Computed properties of V2WN3 (P-6)

This crystal was built from Ta2WN3 (P-6; itself made from TaN by substitution) by replacing Ta by V.

Method
GPAW relaxed the cell in PBE, with GPAW's PBE PAW data sets, plane waves to 850 eV, Gaussian smearing of 0.1 eV. A copy was also relaxed with the machine-learned potential MACE-MPA-0 and PBEsol (VASP).

Computing times, on virtual CPUs of a shared server
Method | k-points | One run
PBE (GPAW) | 9×9×14 | 3.3 min on 6 CPUs
PBEsol (VASP) | 9×9×14 | not given
MACE-MPA-0 | n/a | under 1 s on 1 CPU
One run is the wall time to compute the 6-atom cell from scratch, at fixed geometry with those k-points, plus any analysis of its bands, orbitals and charges, which differs between methods.

The density of states is a broadened average over interpolated bands, and can be 20% or more from the value at the Fermi level itself.

Structure
Hexagonal, P-6 (No. 174), with a = 4.996 Å, c = 2.782 Å
N 3j (0.0484, 0.3359, 0)
V 1e (2/3, 1/3, 0), 1d (1/3, 2/3, 1/2)
W 1b (0, 0, 1/2)

Stability
At 0 K, MACE-MPA-0 finds it unstable against strain.

Properties
Formation energy (eV/atom): PBE gives −0.695, MACE-MPA-0 gives −0.652, PBEsol gives −0.911
Volume per atom (Å³): PBE gives 10.02, MACE-MPA-0 gives 9.80, PBEsol gives 9.72
Density of states at E_F (states/eV per atom): PBE gives 0.58, PBEsol gives 0.54

It has no band gap in PBE, and the states at the Fermi level are mainly V d.